Relaxed structures: ZnS

The amount of Hg in ZnS was varied, by putting it in place of one Zn atom (site 1 of 3) in cells of 48 and 12 atoms. In each cell the atoms and the lattice relaxed.

Hg substituting for Zn (site 1 of 3) in ZnS (P63mc), 4.17% Hg, relaxed in HSE06:
{"group": "P3m1", "cell": {"a": 7.7, "c": 18.876}, "sites": [["Hg", "1a", 0, 0, 0.998], ["S", "1a", 0, 0, 0.3749], ["S", "1a", 0, 0, 0.8648], ["S", "1b", "1/3", "2/3", 0.2122], ["S", "1b", "1/3", "2/3", 0.5401], ["S", "1c", "2/3", "1/3", 0.0414], ["S", "1c", "2/3", "1/3", 0.7082], ["S", "3d", 0.0004, 0.5002, 0.8747], ["S", "3d", 0.1677, 0.3353, 0.7063], ["S", "3d", 0.1755, 0.351, 0.0456], ["S", "3d", 0.3332, 0.1666, 0.5416], ["S", "3d", 0.3339, 0.167, 0.2089], ["S", "3d", 0.5006, 0.0012, 0.3754], ["Zn", "1a", 0, 0, 0.4998], ["Zn", "1b", "1/3", "2/3", 0.3361], ["Zn", "1b", "1/3", "2/3", 0.6641], ["Zn", "1c", "2/3", "1/3", 0.1667], ["Zn", "1c", "2/3", "1/3", 0.8331], ["Zn", "3d", 0.1679, 0.3358, 0.1695], ["Zn", "3d", 0.1689, 0.3379, 0.8307], ["Zn", "3d", 0.3336, 0.1668, 0.3336], ["Zn", "3d", 0.3337, 0.1668, 0.6663], ["Zn", "3d", 0.5001, 0.0002, 0.9998], ["Zn", "3d", 0.5006, 0.0011, 0.5]]}

Hg substituting for Zn (site 1 of 3) in ZnS (P63mc), 4.17% Hg, relaxed in PBEsol:
{"group": "P3m1", "cell": {"a": 7.602, "c": 18.649}, "sites": [["Hg", "1a", 0, 0, 0.9974], ["S", "1a", 0, 0, 0.3749], ["S", "1a", 0, 0, 0.8638], ["S", "1b", "1/3", "2/3", 0.2126], ["S", "1b", "1/3", "2/3", 0.5399], ["S", "1c", "2/3", "1/3", 0.0415], ["S", "1c", "2/3", "1/3", 0.7083], ["S", "3d", 0.0003, 0.5001, 0.8747], ["S", "3d", 0.1678, 0.3356, 0.7062], ["S", "3d", 0.1761, 0.3522, 0.0459], ["S", "3d", 0.3332, 0.1666, 0.5417], ["S", "3d", 0.334, 0.167, 0.209], ["S", "3d", 0.5007, 0.0014, 0.3755], ["Zn", "1a", 0, 0, 0.4998], ["Zn", "1b", "1/3", "2/3", 0.3363], ["Zn", "1b", "1/3", "2/3", 0.6637], ["Zn", "1c", "2/3", "1/3", 0.1666], ["Zn", "1c", "2/3", "1/3", 0.8329], ["Zn", "3d", 0.168, 0.3359, 0.1697], ["Zn", "3d", 0.1693, 0.3386, 0.8305], ["Zn", "3d", 0.3336, 0.1668, 0.3335], ["Zn", "3d", 0.3337, 0.1668, 0.6663], ["Zn", "3d", 0.5003, 0.0005, 0.9998], ["Zn", "3d", 0.5007, 0.0014, 0.5]]}

Hg substituting for Zn (site 1 of 3) in ZnS (P63mc), 4.17% Hg, relaxed in r2SCAN:
{"group": "P3m1", "cell": {"a": 7.649, "c": 18.768}, "sites": [["Hg", "1a", 0, 0, 0.997], ["S", "1a", 0, 0, 0.375], ["S", "1a", 0, 0, 0.8634], ["S", "1b", "1/3", "2/3", 0.2126], ["S", "1b", "1/3", "2/3", 0.5399], ["S", "1c", "2/3", "1/3", 0.0415], ["S", "1c", "2/3", "1/3", 0.7083], ["S", "3d", 0.0004, 0.5002, 0.8748], ["S", "3d", 0.1679, 0.3357, 0.7061], ["S", "3d", 0.1761, 0.3523, 0.046], ["S", "3d", 0.3332, 0.1666, 0.5417], ["S", "3d", 0.334, 0.167, 0.209], ["S", "3d", 0.5007, 0.0013, 0.3755], ["Zn", "1a", 0, 0, 0.4999], ["Zn", "1b", "1/3", "2/3", 0.3363], ["Zn", "1b", "1/3", "2/3", 0.6637], ["Zn", "1c", "2/3", "1/3", 0.1666], ["Zn", "1c", "2/3", "1/3", 0.833], ["Zn", "3d", 0.168, 0.3359, 0.1698], ["Zn", "3d", 0.1694, 0.3388, 0.8304], ["Zn", "3d", 0.3336, 0.1668, 0.3336], ["Zn", "3d", 0.3337, 0.1669, 0.6663], ["Zn", "3d", 0.5001, 0.0002, 0], ["Zn", "3d", 0.5007, 0.0013, 0.5]]}

Hg substituting for Zn (site 1 of 3) in ZnS (P63mc), 16.7% Hg, relaxed in HSE06:
12
Lattice="1.9423 -3.3641 0 -3.8846 0 0 0 0 -19.176" pbc="T T T"
Hg 0 0 -19.088
S 0 0 -16.569
Zn -1.942 -1.121 -15.813
S -1.942 -1.121 -13.465
Zn 0 -2.243 -12.701
S 0 -2.243 -10.356
Zn 0 0 -9.587
S 0 0 -7.239
Zn 0 -2.243 -6.476
S 0 -2.243 -4.13
Zn -1.942 -1.121 -3.373
S -1.942 -1.121 -1.036

Hg substituting for Zn (site 1 of 3) in ZnS (P63mc), 16.7% Hg, relaxed in PBEsol:
12
Lattice="1.9166 -3.3197 0 -3.8332 0 0 0 0 -18.9829" pbc="T T T"
Hg 0 0 -18.877
S 0 0 -16.386
Zn -1.917 -1.107 -15.639
S -1.917 -1.107 -13.321
Zn 0 -2.213 -12.568
S 0 -2.213 -10.251
Zn 0 0 -9.493
S 0 0 -7.172
Zn 0 -2.213 -6.417
S 0 -2.213 -4.101
Zn -1.917 -1.107 -3.353
S -1.917 -1.107 -1.05

Hg substituting for Zn (site 1 of 3) in ZnS (P63mc), 16.7% Hg, relaxed in r2SCAN:
12
Lattice="1.9283 -3.3399 0 -3.8566 0 0 0 0 -19.1244" pbc="T T T"
Hg 0 0 -19.015
S 0 0 -16.501
Zn -1.928 -1.113 -15.749
S -1.928 -1.113 -13.418
Zn 0 -2.227 -12.657
S 0 -2.227 -10.329
Zn 0 0 -9.562
S 0 0 -7.229
Zn 0 -2.227 -6.467
S 0 -2.227 -4.138
Zn -1.928 -1.113 -3.383
S -1.928 -1.113 -1.066
